Relaxed structures: AlN

Films of AlN with (001) faces were cut to different thicknesses. Each has the bulk's composition, and bare surfaces. The in-plane lattice was held at the bulk's, and all atoms relaxed.

The (001) surface of AlN (Fm-3m), 4.0 Å film, relaxed in PBEsol:
4
Lattice="2.8604 0 0 0 2.8604 0 0 0 15.0226" pbc="T T F"
Al 0 0 6.543
N 1.43 1.43 6.452
Al 1.43 1.43 8.48
N 0 0 8.571

The (001) surface of AlN (Fm-3m), 16.2 Å film, relaxed in PBEsol:
16
Lattice="2.8604 0 0 0 2.8604 0 0 0 27.1583" pbc="T T F"
Al 0 0 6.531
N 1.43 1.43 6.458
N 0 0 8.528
Al 1.43 1.43 8.515
Al 0 0 10.546
N 1.43 1.43 10.544
N 0 0 12.568
Al 1.43 1.43 12.568
Al 0 0 14.591
N 1.43 1.43 14.59
N 0 0 16.614
Al 1.43 1.43 16.612
Al 0 0 18.643
N 1.43 1.43 18.631
Al 1.43 1.43 20.627
N 0 0 20.7

The (001) surface of AlN (Fm-3m), 22.2 Å film, relaxed in PBEsol:
22
Lattice="2.8604 0 0 0 2.8604 0 0 0 33.2262" pbc="T T F"
Al 0 0 6.533
N 1.43 1.43 6.46
N 0 0 8.529
Al 1.43 1.43 8.516
Al 0 0 10.546
N 1.43 1.43 10.545
N 0 0 12.569
Al 1.43 1.43 12.567
Al 0 0 14.59
N 1.43 1.43 14.591
N 0 0 16.613
Al 1.43 1.43 16.613
Al 0 0 18.636
N 1.43 1.43 18.635
N 0 0 20.658
Al 1.43 1.43 20.659
Al 0 0 22.68
N 1.43 1.43 22.681
N 0 0 24.697
Al 1.43 1.43 24.711
Al 0 0 26.694
N 1.43 1.43 26.766
